Relaxed structures: Y2Si2O7

The amount of Ga in Y2Si2O7 was varied, by putting it in place of one Si atom in cells of 44 and 22 atoms. In each cell the atoms and the lattice relaxed.

Ga substituting for Si in Y2Si2O7 (C2/m), 12.5% Ga, spin-polarized, relaxed in r2SCAN:
44
Lattice="4.4116 4.5442 -4.6654 4.4116 -4.5442 -4.6654 -4.9268 0 -9.32" pbc="T T T"
O 3.486 0 -16.18
Si 1.866 0 -15.897
O 1.506 -1.335 -15.031
O 1.506 1.335 -15.031
O 0.85 -3.197 -12.996
O 4.288 -1.333 -12.986
O 4.288 1.333 -12.986
O 0.85 3.197 -12.996
O 6.892 0 -12.653
O 0.043 0 -12.647
Si 4.007 0 -12.071
O 2.433 0 -11.62
Si 7.739 0 -11.263
Si 0.848 0 -11.236
O -2.041 0 -10.676
O 4.858 0 -10.687
O 0.532 -1.338 -10.34
O 0.532 1.338 -10.34
Y -1.512 -1.798 -9.393
Y -1.512 1.798 -9.393
Y 5.405 -1.724 -9.321
Y 5.405 1.724 -9.321
Y 1.983 -2.726 -9.245
Y 1.983 2.726 -9.245
O 3.437 -1.349 -8.237
O 3.437 1.349 -8.237
O -1.175 0 -8.01
O 6.029 0 -7.993
Si -3.807 0 -7.444
Si 3.048 0 -7.413
O 1.443 0 -7.272
Ga -0.159 0 -6.436
O -2.854 0 -6.103
O 3.793 0 -5.967
O 3.038 -3.202 -5.711
O 3.038 3.202 -5.711
O -0.482 -1.537 -5.578
O -0.482 1.537 -5.578
Y 4.39 -1.737 -4.68
Y 4.39 1.737 -4.68
O 2.386 -1.347 -3.632
O 2.386 1.347 -3.632
Si 2.07 0 -2.761
O 0.488 0 -2.37

Ga substituting for Si in Y2Si2O7 (C2/m), 12.5% Ga, spin-polarized, relaxed in PBE:
44
Lattice="4.4511 4.5733 -4.7509 4.4511 -4.5733 -4.7509 -4.9069 0 -9.4303" pbc="T T T"
O 3.533 0 -16.493
Si 1.919 0 -16.13
O 1.576 -1.351 -15.244
O 1.576 1.351 -15.244
Y -0.452 -1.762 -14.166
Y -0.452 1.762 -14.166
O 0.933 -3.22 -13.156
O 4.359 -1.35 -13.187
O 4.359 1.35 -13.187
O 0.933 3.22 -13.156
O 0.096 0 -12.822
O 6.964 0 -12.834
Si 4.078 0 -12.277
O 2.502 0 -11.8
Si 0.911 0 -11.396
Si 7.826 0 -11.432
O -2.004 0 -10.851
O 4.94 0 -10.873
O 0.598 -1.356 -10.503
O 0.598 1.356 -10.503
Y -1.457 -1.772 -9.513
Y 5.457 -1.739 -9.488
Y 5.457 1.739 -9.488
Y -1.457 1.772 -9.513
Y 2.009 -2.777 -9.415
Y 2.009 2.777 -9.415
O 3.45 -1.356 -8.394
O 3.45 1.356 -8.394
O -1.007 0 -8.242
O 6.021 0 -8.121
Si -3.788 0 -7.495
Si 3.122 0 -7.537
O 1.539 0 -7.162
Ga -0.22 0 -6.57
O -2.907 0 -6.102
O 3.898 0 -6.083
O 3.092 -3.222 -5.781
O 3.092 3.222 -5.781
O -0.482 -1.547 -5.652
O -0.482 1.547 -5.652
O 2.406 -1.356 -3.726
O 2.406 1.356 -3.726
Si 2.088 0 -2.84
O 0.496 0 -2.424

Ga substituting for Si in Y2Si2O7 (C2/m), 25% Ga, spin-polarized, relaxed in r2SCAN:
22
Lattice="-6.8623 0 0.0619 2.4205 -4.576 4.7035 2.4205 4.576 4.7035" pbc="T T T"
O -2.924 0 1.245
Si -5.716 0 1.997
O -0.432 0 2.337
Ga -2.175 0 2.926
O -4.919 0 3.425
O 1.064 -3.236 3.676
O 1.064 3.236 3.676
O -2.52 -1.534 3.782
O -2.52 1.534 3.782
Y -1.01 -2.803 4.639
Y -1.01 2.803 4.639
Y 2.427 -1.795 4.783
Y 2.427 1.795 4.783
O 0.341 -1.339 5.725
O 0.341 1.339 5.725
O -2.974 -3.236 5.832
O -2.974 3.236 5.832
O 2.94 0 6.083
Si 0.047 0 6.628
O -1.519 0 7.083
Si 3.781 0 7.478
O 0.891 0 8.019
